Relaxed structures: SnSi2

One point defect at a time was put into SnSi2: Si vacancy (site 1 of 4); Si-on-Sn antisite (next to 2 Si and 2 Sn). The perfect cell has 24 atoms. Its lattice was held, and the atoms relaxed.

SnSi2 (P2/m), relaxed in r2SCAN+rVV10:
{"group": "P2/m", "cell": {"a": 7.108, "b": 4.111, "c": 10.033, "beta": 90.7}, "sites": [["Si", "2m", 0.336, 0, 0.9696], ["Si", "2n", 0.1723, 0.5, 0.0395], ["Si", "2n", 0.1909, 0.5, 0.2789], ["Si", "2n", 0.4918, 0.5, 0.3805], ["Sn", "2m", 0.0203, 0, 0.3639], ["Sn", "2m", 0.3461, 0, 0.7154]]}

SnSi2 (P2/m), relaxed in HISS:
{"group": "P2/m", "cell": {"a": 7.093, "b": 4.094, "c": 10.006, "beta": 90.67}, "sites": [["Si", "2m", 0.3362, 0, 0.9691], ["Si", "2n", 0.172, 0.5, 0.0397], ["Si", "2n", 0.1895, 0.5, 0.2794], ["Si", "2n", 0.4911, 0.5, 0.3802], ["Sn", "2m", 0.0187, 0, 0.3641], ["Sn", "2m", 0.3465, 0, 0.7152]]}

A neutral Si vacancy (site 1 of 4) in SnSi2 (P2/m), 24-atom cell, relaxed in r2SCAN:
23
Lattice="-7.1293 4.1223 0.0426 7.1293 4.1223 -0.0426 0.0603 -4.1223 -10.0599" pbc="T T T"
Si 4.872 0 -9.711
Si 1.336 -2.077 -9.551
Si 1.336 2.077 -9.551
Sn -2.131 0 -9.158
Si 1.348 -1.965 -7.153
Sn 4.808 0 -7.161
Si 1.348 1.965 -7.153
Sn -0.345 0 -6.632
Sn 0.274 4.122 -6.289
Si 3.466 1.916 -6.122
Si -3.663 2.206 -6.08
Sn -0.225 0 -3.74
Si 3.629 2.021 -3.742
Si -3.5 2.101 -3.699
Sn -0.113 4.122 -3.554
Sn 2.498 4.122 -2.784
Si -1.347 2.066 -2.699
Sn -4.725 4.122 -2.671
Si -1.347 6.179 -2.699
Si -1.103 1.983 -0.284
Si -1.103 6.261 -0.284
Si 2.456 4.122 -0.221
Si -4.707 4.122 -0.032

A neutral Si vacancy (site 1 of 4) in SnSi2 (P2/m), 24-atom cell, relaxed in PBEsol:
23
Lattice="-7.1004 4.1155 0.0419 7.1004 4.1155 -0.0419 0.0593 -4.1155 -10.0194" pbc="T T T"
Si 4.831 0 -9.606
Si 1.31 -2.085 -9.501
Si 1.31 2.085 -9.501
Sn -2.151 0 -9.043
Si 1.381 -2.002 -7.105
Si 1.381 2.002 -7.105
Sn 4.566 0 -7.033
Sn -0.29 0 -6.573
Sn 0.157 4.116 -6.333
Si -3.511 1.845 -6.168
Si 3.59 2.271 -6.21
Si -3.463 2.05 -3.758
Si 3.638 2.066 -3.8
Sn -0.198 0 -3.69
Sn -0.146 4.116 -3.566
Sn 2.498 4.116 -2.759
Si -1.351 2.056 -2.652
Sn -4.637 4.116 -2.734
Si -1.351 6.175 -2.652
Si -1.122 1.972 -0.235
Si 2.407 4.116 -0.191
Si -1.122 6.259 -0.235
Si -4.691 4.116 -0.075

A neutral Si vacancy (site 1 of 4) in SnSi2 (P2/m), 24-atom cell, relaxed in r2SCAN+rVV10:
23
Lattice="-7.1083 4.111 0.0436 7.1083 4.111 -0.0436 0.0617 -4.111 -10.0326" pbc="T T T"
Si 4.849 0 -9.664
Si 1.327 -2.074 -9.522
Si 1.327 2.074 -9.522
Sn -2.129 0 -9.11
Si 1.356 -1.978 -7.126
Sn 4.726 0 -7.113
Si 1.356 1.978 -7.126
Sn -0.33 0 -6.601
Sn 0.229 4.111 -6.291
Si 3.504 2.039 -6.143
Si -3.605 2.072 -6.099
Si 3.628 2.035 -3.754
Sn -0.214 0 -3.719
Si -3.481 2.076 -3.711
Sn -0.121 4.111 -3.553
Sn 2.489 4.111 -2.77
Si -1.345 2.06 -2.68
Sn -4.689 4.111 -2.692
Si -1.345 6.162 -2.68
Si -1.106 1.974 -0.268
Si -1.106 6.248 -0.268
Si 2.435 4.111 -0.212
Si -4.691 4.111 -0.046

A neutral Si-on-Sn antisite (next to 2 Si and 2 Sn) in SnSi2 (P2/m), 24-atom cell, relaxed in r2SCAN:
24
Lattice="-7.1293 4.1223 0.0426 7.1293 4.1223 -0.0426 0.0603 -4.1223 -10.0599" pbc="T T T"
Si 4.806 0 -9.789
Si -2.341 0 -9.737
Si 1.268 -2.084 -9.631
Si 1.268 2.084 -9.631
Si 1.328 -2.168 -7.201
Sn -2.427 0 -7.177
Sn 4.808 0 -7.197
Si 1.328 2.168 -7.201
Sn 0.18 0 -6.398
Si 0.18 4.122 -6.426
Si -3.601 2.056 -6.207
Si 3.529 2.067 -6.25
Si -3.471 2.057 -3.797
Si 3.658 2.066 -3.839
Sn -0.079 4.122 -3.833
Sn -0.121 0 -3.657
Sn 2.48 4.122 -2.855
Si -1.314 2.094 -2.839
Sn -4.64 4.122 -2.836
Si -1.314 6.151 -2.839
Si -1.221 2.076 -0.417
Si -1.221 6.169 -0.417
Si -4.736 4.122 -0.277
Si 2.378 4.122 -0.268

A neutral Si-on-Sn antisite (next to 2 Si and 2 Sn) in SnSi2 (P2/m), 24-atom cell, relaxed in PBEsol:
24
Lattice="-7.1004 4.1155 0.0419 7.1004 4.1155 -0.0419 0.0593 -4.1155 -10.0194" pbc="T T T"
Si 4.786 0 -9.761
Si -2.33 0 -9.705
Si 1.256 -2.08 -9.597
Si 1.256 2.08 -9.597
Si 1.326 -2.168 -7.178
Sn 4.789 0 -7.174
Si 1.326 2.168 -7.178
Sn -2.416 0 -7.148
Sn 0.193 0 -6.373
Si 0.184 4.116 -6.403
Si -3.583 2.054 -6.184
Si 3.518 2.062 -6.226
Si -3.461 2.053 -3.783
Si 3.639 2.063 -3.825
Sn -0.081 4.116 -3.821
Sn -0.13 0 -3.638
Si -1.31 2.095 -2.823
Sn -4.619 4.116 -2.821
Sn 2.472 4.116 -2.835
Si -1.31 6.136 -2.823
Si -1.217 2.073 -0.41
Si -1.217 6.158 -0.41
Si -4.724 4.116 -0.265
Si 2.361 4.116 -0.254

A neutral Si-on-Sn antisite (next to 2 Si and 2 Sn) in SnSi2 (P2/m), 24-atom cell, relaxed in r2SCAN+rVV10:
24
Lattice="-7.1083 4.111 0.0436 7.1083 4.111 -0.0436 0.0617 -4.111 -10.0326" pbc="T T T"
Si 4.794 0 -9.765
Si -2.332 0 -9.71
Si 1.264 -2.078 -9.606
Si 1.264 2.078 -9.606
Si 1.326 -2.162 -7.183
Sn -2.417 0 -7.156
Sn 4.795 0 -7.179
Si 1.326 2.162 -7.183
Sn 0.184 0 -6.38
Si 0.181 4.111 -6.409
Si -3.588 2.05 -6.189
Si 3.52 2.061 -6.233
Si -3.461 2.051 -3.787
Si 3.647 2.06 -3.83
Sn -0.079 4.111 -3.825
Sn -0.122 0 -3.647
Si -1.31 2.089 -2.83
Sn -4.628 4.111 -2.829
Sn 2.472 4.111 -2.846
Si -1.31 6.133 -2.83
Si -1.216 2.07 -0.414
Si -1.216 6.152 -0.414
Si -4.723 4.111 -0.275
Si 2.369 4.111 -0.266

A neutral Si-on-Sn antisite (next to 2 Si and 2 Sn) in SnSi2 (P2/m), 24-atom cell, relaxed in HSE06:
24
Lattice="-7.1211 4.1148 0.0426 7.1211 4.1148 -0.0426 0.0603 -4.1148 -10.0499" pbc="T T T"
Si 4.801 0 -9.777
Si -2.338 0 -9.726
Si 1.264 -2.08 -9.623
Si 1.264 2.08 -9.623
Si 1.324 -2.163 -7.195
Sn -2.426 0 -7.169
Sn 4.801 0 -7.189
Si 1.324 2.163 -7.195
Sn 0.176 0 -6.391
Si 0.176 4.115 -6.416
Si -3.598 2.053 -6.202
Si 3.523 2.062 -6.245
Si -3.466 2.053 -3.793
Si 3.655 2.062 -3.836
Sn -0.076 4.115 -3.826
Sn -0.118 0 -3.655
Sn 2.478 4.115 -2.853
Si -1.309 2.09 -2.836
Sn -4.633 4.115 -2.835
Si -1.309 6.14 -2.836
Si -1.218 2.072 -0.415
Si -1.218 6.158 -0.415
Si -4.731 4.115 -0.279
Si 2.375 4.115 -0.27

A neutral Si-on-Sn antisite (next to 2 Si and 2 Sn) in SnSi2 (P2/m), 24-atom cell, relaxed in HISS:
24
Lattice="-7.0929 4.0942 0.0415 7.0929 4.0942 -0.0415 0.0588 -4.0942 -10.0055" pbc="T T T"
Si -2.33 0 -9.681
Si 4.781 0 -9.73
Si 1.258 -2.069 -9.581
Si 1.258 2.069 -9.581
Si 1.315 -2.15 -7.161
Sn 4.78 0 -7.155
Si 1.315 2.15 -7.161
Sn -2.417 0 -7.136
Sn 0.169 0 -6.361
Si 0.169 4.094 -6.384
Si -3.584 2.043 -6.177
Si 3.508 2.052 -6.219
Si -3.452 2.042 -3.776
Si 3.641 2.052 -3.817
Sn -0.074 4.094 -3.807
Sn -0.112 0 -3.641
Si -1.301 2.078 -2.826
Sn -4.616 4.094 -2.824
Sn 2.467 4.094 -2.843
Si -1.301 6.111 -2.826
Si -1.211 2.061 -0.413
Si -1.211 6.128 -0.413
Si -4.711 4.094 -0.281
Si 2.367 4.094 -0.273
